Relaxed structures: YbHCl

In YbHCl, a fraction x of the Cl atoms was replaced by Br. Every composition used one cell of 12 atoms with 4 of these sites, and the atoms and the lattice relaxed.

YbHCl (P4/nmm), relaxed in HSE06 (our DFT code):
{"group": "P4/nmm", "origin": 2, "cell": {"a": 3.844, "c": 6.925}, "sites": [["Cl", "2c", 0.25, 0.25, 0.3475], ["H", "2a", 0.25, 0.75, 0], ["Yb", "2c", 0.25, 0.25, 0.8079]]}

YbHCl (P4/nmm), relaxed in PBEsol (our DFT code):
{"group": "P4/nmm", "origin": 2, "cell": {"a": 3.71, "c": 6.703}, "sites": [["Cl", "2c", 0.25, 0.25, 0.3506], ["H", "2a", 0.25, 0.75, 0], ["Yb", "2c", 0.25, 0.25, 0.8058]]}

YbHCl (P4/nmm), relaxed in r2SCAN (our DFT code):
{"group": "P4/nmm", "origin": 2, "cell": {"a": 3.759, "c": 6.863}, "sites": [["Cl", "2c", 0.25, 0.25, 0.3489], ["H", "2a", 0.25, 0.75, 0], ["Yb", "2c", 0.25, 0.25, 0.8083]]}

Yb4H4BrCl3 (I4mm), relaxed in PBEsol (our DFT code) (doubtful: it relaxed to a cell whose proportions differ from the given one's by over 8%):
{"group": "I4mm", "cell": {"a": 5.251, "c": 14.0}, "sites": [["Br", "2a", 0, 0, 0.0699], ["Cl", "2a", 0, 0, 0.5793], ["Cl", "4b", 0, 0.5, 0.4189], ["H", "8c", 0.2491, 0.2491, 0.2509], ["Yb", "2a", 0, 0, 0.3458], ["Yb", "2a", 0, 0, 0.8432], ["Yb", "4b", 0, 0.5, 0.1602]]}

Yb4H4BrCl3 (I4mm), relaxed in r2SCAN (our DFT code):
{"group": "I4mm", "cell": {"a": 5.276, "c": 14.852}, "sites": [["Br", "2a", 0, 0, 0.0725], ["Cl", "2a", 0, 0, 0.5841], ["Cl", "4b", 0, 0.5, 0.4144], ["H", "8c", 0.2492, 0.2492, 0.251], ["Yb", "2a", 0, 0, 0.3409], ["Yb", "2a", 0, 0, 0.8411], ["Yb", "4b", 0, 0.5, 0.1644]]}

Yb2H2BrCl (P4mm), relaxed in HSE06 (our DFT code):
{"group": "P4mm", "cell": {"a": 3.816, "c": 7.931}, "sites": [["Br", "1b", 0.5, 0.5, 0.6647], ["Cl", "1a", 0, 0, 0.3122], ["H", "2c", 0, 0.5, 0.0038], ["Yb", "1a", 0, 0, 0.8408], ["Yb", "1b", 0.5, 0.5, 0.1747]]}

Yb2H2BrCl (P4mm), relaxed in PBEsol (our DFT code):
{"group": "P4mm", "cell": {"a": 3.718, "c": 7.282}, "sites": [["Br", "1b", 0.5, 0.5, 0.6467], ["Cl", "1a", 0, 0, 0.324], ["H", "2c", 0, 0.5, 0.0042], ["Yb", "1a", 0, 0, 0.8349], ["Yb", "1b", 0.5, 0.5, 0.1861]]}

Yb2H2BrCl (P4mm), relaxed in r2SCAN (our DFT code):
{"group": "P4mm", "cell": {"a": 3.751, "c": 7.619}, "sites": [["Br", "1b", 0.5, 0.5, 0.6538], ["Cl", "1a", 0, 0, 0.3195], ["H", "2c", 0, 0.5, 0.0039], ["Yb", "1a", 0, 0, 0.839], ["Yb", "1b", 0.5, 0.5, 0.18]]}

Yb2H2BrCl (P4mm), relaxed in mBEEF (VASP):
{"group": "P4mm", "cell": {"a": 3.722, "c": 8.115}, "sites": [["Br", "1b", 0.5, 0.5, 0.6771], ["Cl", "1a", 0, 0, 0.3012], ["H", "2c", 0, 0.5, 0.0039], ["Yb", "1a", 0, 0, 0.8467], ["Yb", "1b", 0.5, 0.5, 0.1673]]}

Yb4H4Br3Cl (I4mm), relaxed in PBEsol (our DFT code):
{"group": "I4mm", "cell": {"a": 5.233, "c": 15.827}, "sites": [["Br", "2a", 0, 0, 0.4169], ["Br", "4b", 0, 0.5, 0.0847], ["Cl", "2a", 0, 0, 0.9021], ["H", "8c", 0.2489, 0.2489, 0.251], ["Yb", "2a", 0, 0, 0.1711], ["Yb", "2a", 0, 0, 0.6716], ["Yb", "4b", 0, 0.5, 0.3325]]}

Yb4H4Br3Cl (I4mm), relaxed in r2SCAN (our DFT code):
{"group": "I4mm", "cell": {"a": 5.299, "c": 16.349}, "sites": [["Br", "2a", 0, 0, 0.4147], ["Br", "4b", 0, 0.5, 0.0871], ["Cl", "2a", 0, 0, 0.9004], ["H", "8c", 0.2489, 0.2489, 0.2509], ["Yb", "2a", 0, 0, 0.1724], ["Yb", "2a", 0, 0, 0.6729], ["Yb", "4b", 0, 0.5, 0.3309]]}

YbHBr (P4/nmm), relaxed in HSE06 (our DFT code):
{"group": "P4/nmm", "origin": 2, "cell": {"a": 3.847, "c": 8.731}, "sites": [["Br", "2c", 0.25, 0.25, 0.3058], ["H", "2a", 0.25, 0.75, 0], ["Yb", "2c", 0.25, 0.25, 0.8503]]}

YbHBr (P4/nmm), relaxed in PBEsol (our DFT code):
{"group": "P4/nmm", "origin": 2, "cell": {"a": 3.726, "c": 8.045}, "sites": [["Br", "2c", 0.25, 0.25, 0.3239], ["H", "2a", 0.25, 0.75, 0], ["Yb", "2c", 0.25, 0.25, 0.843]]}

YbHBr (P4/nmm), relaxed in r2SCAN (our DFT code):
{"group": "P4/nmm", "origin": 2, "cell": {"a": 3.775, "c": 8.295}, "sites": [["Br", "2c", 0.25, 0.25, 0.3198], ["H", "2a", 0.25, 0.75, 0], ["Yb", "2c", 0.25, 0.25, 0.8456]]}

YbHBr (P4/nmm), relaxed in mBEEF (VASP):
{"group": "P4/nmm", "origin": 2, "cell": {"a": 3.777, "c": 8.572}, "sites": [["Br", "2c", 0.25, 0.25, 0.3046], ["H", "2a", 0.25, 0.75, 0], ["Yb", "2c", 0.25, 0.25, 0.8506]]}
